Relaxed structures: Au3TaS2Te2

Biaxial strain was applied to Au3TaS2Te2 in the (010) plane. Positive strain is tensile. Indices refer to the conventional cell of the ordered crystal (Cmm2). The atoms and the rest of the lattice relaxed, so that the only stress is the imposed one.

Au3TaS2Te2 (Cmm2), relaxed in LDA (VASP):
{"group": "Cmm2", "cell": {"a": 8.171, "b": 8.726, "c": 5.928}, "sites": [["Au", "2a", 0, 0, 0.5099], ["Au", "4c", 0.25, 0.25, 0.0085], ["S", "4e", 0, 0.2164, 0.2357], ["Ta", "2a", 0, 0, 0.0073], ["Te", "4d", 0.2237, 0.5, 0.7471]]}

Au3TaS2Te2 (Cmm2), relaxed in SCAN (VASP):
{"group": "Cmm2", "cell": {"a": 8.298, "b": 8.718, "c": 5.985}, "sites": [["Au", "2a", 0, 0, 0.52], ["Au", "4c", 0.25, 0.25, 0.002], ["S", "4e", 0, 0.2161, 0.2342], ["Ta", "2a", 0, 0, 0.0092], ["Te", "4d", 0.2281, 0.5, 0.7491]]}

Au3TaS2Te2 (Cmm2), -0.8% biaxial strain in the (010) plane, relaxed in r2SCAN (our DFT code):
{"group": "Cmm2", "cell": {"a": 8.315, "b": 8.963, "c": 6.025}, "sites": [["Au", "2a", 0, 0, 0.517], ["Au", "4c", 0.25, 0.25, 0.0034], ["S", "4e", 0, 0.2111, 0.2323], ["Ta", "2a", 0, 0, 0.0085], ["Te", "4d", 0.2267, 0.5, 0.7515]]}

Au3TaS2Te2 (Cmm2), -0.8% biaxial strain in the (010) plane, relaxed in LDA (VASP):
{"group": "Cmm2", "cell": {"a": 8.106, "b": 8.774, "c": 5.881}, "sites": [["Au", "2a", 0, 0, 0.5104], ["Au", "4c", 0.25, 0.25, 0.0066], ["S", "4e", 0, 0.2159, 0.2374], ["Ta", "2a", 0, 0, 0.0081], ["Te", "4d", 0.221, 0.5, 0.7467]]}

Au3TaS2Te2 (Cmm2), -0.8% biaxial strain in the (010) plane, relaxed in SCAN (VASP):
{"group": "Cmm2", "cell": {"a": 8.232, "b": 8.76, "c": 5.936}, "sites": [["Au", "2a", 0, 0, 0.5195], ["Au", "4c", 0.25, 0.25, 0.0006], ["S", "4e", 0, 0.2157, 0.2361], ["Ta", "2a", 0, 0, 0.0101], ["Te", "4d", 0.2257, 0.5, 0.7485]]}

Au3TaS2Te2 (Cmm2), -1.6% biaxial strain in the (010) plane, relaxed in r2SCAN (our DFT code):
{"group": "Cmm2", "cell": {"a": 8.248, "b": 9.01, "c": 5.977}, "sites": [["Au", "2a", 0, 0, 0.5168], ["Au", "4c", 0.25, 0.25, 0.0017], ["S", "4e", 0, 0.2106, 0.234], ["Ta", "2a", 0, 0, 0.0094], ["Te", "4d", 0.2243, 0.5, 0.7511]]}

Au3TaS2Te2 (Cmm2), -1.6% biaxial strain in the (010) plane, relaxed in LDA (VASP):
{"group": "Cmm2", "cell": {"a": 8.04, "b": 8.822, "c": 5.834}, "sites": [["Au", "2a", 0, 0, 0.5108], ["Au", "4c", 0.25, 0.25, 0.0047], ["S", "4e", 0, 0.2154, 0.2392], ["Ta", "2a", 0, 0, 0.009], ["Te", "4d", 0.2185, 0.5, 0.7463]]}

Au3TaS2Te2 (Cmm2), -1.6% biaxial strain in the (010) plane, relaxed in SCAN (VASP):
{"group": "Cmm2", "cell": {"a": 8.166, "b": 8.803, "c": 5.888}, "sites": [["Au", "2a", 0, 0, 0.519], ["Au", "4c", 0.25, 0.25, 0.9991], ["S", "4e", 0, 0.2153, 0.2378], ["Ta", "2a", 0, 0, 0.011], ["Te", "4d", 0.2233, 0.5, 0.748]]}

Au3TaS2Te2 (Cmm2), -2.4% biaxial strain in the (010) plane, relaxed in r2SCAN (our DFT code):
{"group": "Cmm2", "cell": {"a": 8.181, "b": 9.058, "c": 5.928}, "sites": [["Au", "2a", 0, 0, 0.5167], ["Au", "4c", 0.25, 0.25, 0.9999], ["S", "4e", 0, 0.2102, 0.2358], ["Ta", "2a", 0, 0, 0.0104], ["Te", "4d", 0.222, 0.5, 0.7508]]}

Au3TaS2Te2 (Cmm2), -2.4% biaxial strain in the (010) plane, relaxed in LDA (VASP):
{"group": "Cmm2", "cell": {"a": 7.975, "b": 8.871, "c": 5.786}, "sites": [["Au", "2a", 0, 0, 0.5111], ["Au", "4c", 0.25, 0.25, 0.0027], ["S", "4e", 0, 0.2149, 0.2409], ["Ta", "2a", 0, 0, 0.0099], ["Te", "4d", 0.2161, 0.5, 0.7459]]}

Au3TaS2Te2 (Cmm2), -2.4% biaxial strain in the (010) plane, relaxed in SCAN (VASP):
{"group": "Cmm2", "cell": {"a": 8.099, "b": 8.845, "c": 5.84}, "sites": [["Au", "2a", 0, 0, 0.5185], ["Au", "4c", 0.25, 0.25, 0.9977], ["S", "4e", 0, 0.215, 0.2395], ["Ta", "2a", 0, 0, 0.0121], ["Te", "4d", 0.221, 0.5, 0.7475]]}

Au3TaS2Te2 (Cmm2), -2.4% biaxial strain in the (010) plane, other dimensions held, relaxed in r2SCAN (our DFT code):
{"group": "Cmm2", "cell": {"a": 8.181, "b": 8.918, "c": 5.928}, "sites": [["Au", "2a", 0, 0, 0.5163], ["Au", "4c", 0.25, 0.25, 0.0025], ["S", "4e", 0, 0.213, 0.2364], ["Ta", "2a", 0, 0, 0.0095], ["Te", "4d", 0.2218, 0.5, 0.7482]]}

Au3TaS2Te2 (Cmm2), -2.4% biaxial strain in the (010) plane, other dimensions held, relaxed in LDA (VASP):
{"group": "Cmm2", "cell": {"a": 7.975, "b": 8.726, "c": 5.786}, "sites": [["Au", "2a", 0, 0, 0.511], ["Au", "4c", 0.25, 0.25, 0.0049], ["S", "4e", 0, 0.2181, 0.2419], ["Ta", "2a", 0, 0, 0.0092], ["Te", "4d", 0.2158, 0.5, 0.743]]}

Au3TaS2Te2 (Cmm2), -2.4% biaxial strain in the (010) plane, other dimensions held, relaxed in SCAN (VASP):
{"group": "Cmm2", "cell": {"a": 8.099, "b": 8.719, "c": 5.84}, "sites": [["Au", "2a", 0, 0, 0.5182], ["Au", "4c", 0.25, 0.25, 0.0001], ["S", "4e", 0, 0.2177, 0.2401], ["Ta", "2a", 0, 0, 0.0111], ["Te", "4d", 0.2208, 0.5, 0.7451]]}
